Relaxed structures: Hf3Zr2N5

Shear strain was applied to Hf3Zr2N5 between [100] and [001]. The strain is the decrease of the right angle between them, in hundredths of a radian. Indices refer to the conventional cell of the ordered crystal (I4/mmm). On the cubic axes of the simpler crystal in which Zr and Hf aren't told apart, [001] is of the type <100> and [100] is of the type <110>. Only the atoms relaxed in the strained cells.

Hf3Zr2N5 (I4/mmm), relaxed in LDA (SIESTA):
{"group": "I4/mmm", "cell": {"a": 3.175, "c": 22.494}, "sites": [["Hf", "2b", 0, 0, 0.5], ["Hf", "4e", 0, 0, 0.0997], ["N", "2a", 0, 0, 0], ["N", "4e", 0, 0, 0.1983], ["N", "4e", 0, 0, 0.401], ["Zr", "4e", 0, 0, 0.2996]]}

Hf3Zr2N5 (I4/mmm), +2.25% shear strain between [100] and [001], relaxed in PBEsol (VASP):
{"group": "C2/m", "cell": {"a": 22.771, "b": 3.191, "c": 3.191, "beta": 96.76}, "sites": [["Hf", "2d", 0, 0.5, 0.5], ["Hf", "4i", 0.0998, 0, 0.0993], ["N", "2a", 0, 0, 0], ["N", "4i", 0.0991, 0.5, 0.5985], ["N", "4i", 0.1982, 0, 0.1978], ["Zr", "4i", 0.2005, 0.5, 0.7]]}

Hf3Zr2N5 (I4/mmm), +2.25% shear strain between [100] and [001], relaxed in LDA (SIESTA):
{"group": "C2/m", "cell": {"a": 22.648, "b": 3.175, "c": 3.175, "beta": 96.77}, "sites": [["Hf", "2d", 0, 0.5, 0.5], ["Hf", "4i", 0.0997, 0, 0.0993], ["N", "2a", 0, 0, 0], ["N", "4i", 0.099, 0.5, 0.5985], ["N", "4i", 0.1983, 0, 0.1979], ["Zr", "4i", 0.2004, 0.5, 0.6999]]}

Hf3Zr2N5 (I4/mmm), +4.5% shear strain between [100] and [001], relaxed in PBEsol (VASP):
{"group": "C2/m", "cell": {"a": 22.704, "b": 3.191, "c": 3.192, "beta": 95.5}, "sites": [["Hf", "2d", 0, 0.5, 0.5], ["Hf", "4i", 0.0998, 0, 0.0989], ["N", "2a", 0, 0, 0], ["N", "4i", 0.0991, 0.5, 0.5981], ["N", "4i", 0.1982, 0, 0.1974], ["Zr", "4i", 0.2005, 0.5, 0.6996]]}

Hf3Zr2N5 (I4/mmm), +4.5% shear strain between [100] and [001], relaxed in LDA (SIESTA):
{"group": "C2/m", "cell": {"a": 22.581, "b": 3.175, "c": 3.176, "beta": 95.5}, "sites": [["Hf", "2d", 0, 0.5, 0.5], ["Hf", "4i", 0.0997, 0, 0.0988], ["N", "2a", 0, 0, 0], ["N", "4i", 0.099, 0.5, 0.5979], ["N", "4i", 0.1983, 0, 0.1974], ["Zr", "4i", 0.2003, 0.5, 0.6994]]}

Hf3Zr2N5 (I4/mmm), +6.75% shear strain between [100] and [001], relaxed in PBEsol (VASP):
{"group": "C2/m", "cell": {"a": 22.64, "b": 3.191, "c": 3.193, "beta": 94.22}, "sites": [["Hf", "2d", 0, 0.5, 0.5], ["Hf", "4i", 0.0998, 0, 0.0985], ["N", "2a", 0, 0, 0], ["N", "4i", 0.0991, 0.5, 0.5976], ["N", "4i", 0.1983, 0, 0.1971], ["Zr", "4i", 0.2005, 0.5, 0.6992]]}

Hf3Zr2N5 (I4/mmm), +6.75% shear strain between [100] and [001], relaxed in LDA (SIESTA):
{"group": "C2/m", "cell": {"a": 22.517, "b": 3.175, "c": 3.177, "beta": 94.23}, "sites": [["Hf", "2d", 0, 0.5, 0.5], ["Hf", "4i", 0.0997, 0, 0.0984], ["N", "2a", 0, 0, 0], ["N", "4i", 0.099, 0.5, 0.5974], ["N", "4i", 0.1984, 0, 0.197], ["Zr", "4i", 0.2003, 0.5, 0.6989]]}
